Relaxed structures: VPt2Si3

One point defect at a time was put into VPt2Si3: V-on-Si antisite (9-fold site); Pt-on-V antisite; Pt vacancy (next to 2 Pt, 5 Si and 3 V). The perfect cell has 24 atoms. Its lattice was held, and the atoms relaxed.

A neutral V-on-Si antisite (9-fold site) in VPt2Si3 (Pmc21), 24-atom cell, relaxed in LDA (VASP):
24
Lattice="-3.4503 0 -5.3762 3.4503 0 -5.3762 0 -9.0058 0" pbc="T T T"
Si 0.024 -7.835 -8.88
Pt -0.001 -2.623 -8.099
V -0.014 -5.439 -8.043
Si -1.725 -6.968 -7.119
Si 1.725 -6.92 -7.062
Si 1.725 -4.002 -7.143
Si -1.725 -4.007 -7.024
Si 0.043 -1.152 -6.221
Pt -1.725 -8.757 -5.363
Pt 1.725 -8.65 -5.366
Pt -3.387 -6.353 -5.361
Pt -0.063 -6.353 -5.361
V 0.087 -3.577 -5.401
V 3.363 -3.577 -5.401
V -1.725 -2.214 -4.603
Si 1.725 -5.055 -4.374
Si -1.725 -4.887 -4.352
Si 1.725 -2.019 -4.407
Si -0.024 -7.835 -3.504
V 0.014 -5.439 -2.667
Pt 0.001 -2.623 -2.723
Pt -1.725 -0.344 -2.696
Pt 1.725 -0.288 -2.689
Si -0.043 -1.152 -0.845

A neutral Pt-on-V antisite in VPt2Si3 (Pmc21), 24-atom cell, relaxed in LDA (VASP):
24
Lattice="-3.4503 0 -5.3762 3.4503 0 -5.3762 0 -9.0058 0" pbc="T T T"
Si -0.007 -7.829 -8.865
V -0.034 -5.475 -8.109
Pt 1.717 -0.349 -8.051
Pt -0.065 -2.667 -7.991
Si -1.744 -6.951 -7.117
Si 1.675 -6.939 -7.107
Si 1.723 -4.059 -7.14
Si -1.763 -4.074 -6.991
Si -0.01 -0.993 -6.289
Pt 3.435 -6.395 -5.391
Pt -0.058 -6.319 -5.369
V 3.382 -3.596 -5.369
Pt -1.788 -8.713 -5.346
Pt 1.741 -8.671 -5.349
Pt 0.217 -3.369 -5.331
Si 1.709 -5.077 -4.369
Si -1.761 -4.938 -4.444
Si -1.793 -2.112 -4.387
Si 1.859 -1.957 -4.363
Si -0.044 -7.814 -3.515
V -0.036 -5.491 -2.663
Pt -0.006 -2.648 -2.678
Pt 1.674 -0.304 -2.653
Si -0.016 -1.21 -0.83

A neutral Pt vacancy (next to 2 Pt, 5 Si and 3 V) in VPt2Si3 (Pmc21), 24-atom cell, relaxed in LDA (VASP):
23
Lattice="-3.4503 0 -5.3762 3.4503 0 -5.3762 0 -9.0058 0" pbc="T T T"
Si 0 -7.716 -9.038
V 0 -5.426 -8.099
Pt 0 -2.665 -8.055
Pt -1.682 -0.295 -8.05
Pt 1.682 -0.295 -8.05
Si -1.75 -6.935 -7.099
Si 1.75 -6.935 -7.099
Si -1.748 -4.067 -7.057
Si 1.748 -4.067 -7.057
Si 0 -1.139 -6.219
Pt -1.797 -8.644 -5.36
Pt 1.797 -8.644 -5.36
Pt 0 -6.397 -5.399
V 0 -3.568 -5.359
Si -1.766 -5.052 -4.421
Si 1.766 -5.052 -4.421
Si -1.738 -2.057 -4.393
Si 1.738 -2.057 -4.393
Si 0 -7.863 -3.505
V 0 -5.436 -2.727
Pt 0 -2.641 -2.691
Si 0 -1.175 -0.835
V 0 -3.585 0
